Relaxed structures: VNi2

A uniaxial stress strained VNi2 along [010]. Positive strain is tensile. The atoms and the rest of the lattice relaxed, so that the only stress is the imposed one.

VNi2 (Immm), -1% uniaxial strain along [010], relaxed in PBEsol (Quantum ESPRESSO):
{"group": "Immm", "cell": {"a": 2.504, "b": 3.487, "c": 7.53}, "sites": [["Ni", "4i", 0, 0, 0.3325], ["V", "2a", 0, 0, 0]]}

VNi2 (Immm), -2% uniaxial strain along [010], relaxed in PBEsol (Quantum ESPRESSO):
{"group": "Immm", "cell": {"a": 2.519, "b": 3.452, "c": 7.557}, "sites": [["Ni", "4i", 0, 0, 0.3328], ["V", "2a", 0, 0, 0]]}

VNi2 (Immm), -2% uniaxial strain along [010], relaxed in LDA (CP2K):
{"group": "Immm", "cell": {"a": 2.49, "b": 3.425, "c": 7.467}, "sites": [["Ni", "4i", 0, 0, 0.3325], ["V", "2a", 0, 0, 0]]}

VNi2 (Immm), -3% uniaxial strain along [010], relaxed in PBEsol (Quantum ESPRESSO):
{"group": "Immm", "cell": {"a": 2.534, "b": 3.417, "c": 7.581}, "sites": [["Ni", "4i", 0, 0, 0.3331], ["V", "2a", 0, 0, 0]]}

VNi2 (Immm), -3% uniaxial strain along [010], other dimensions held, relaxed in PBEsol (Quantum ESPRESSO):
{"group": "Immm", "cell": {"a": 2.492, "b": 3.417, "c": 7.502}, "sites": [["Ni", "4i", 0, 0, 0.3328], ["V", "2a", 0, 0, 0]]}
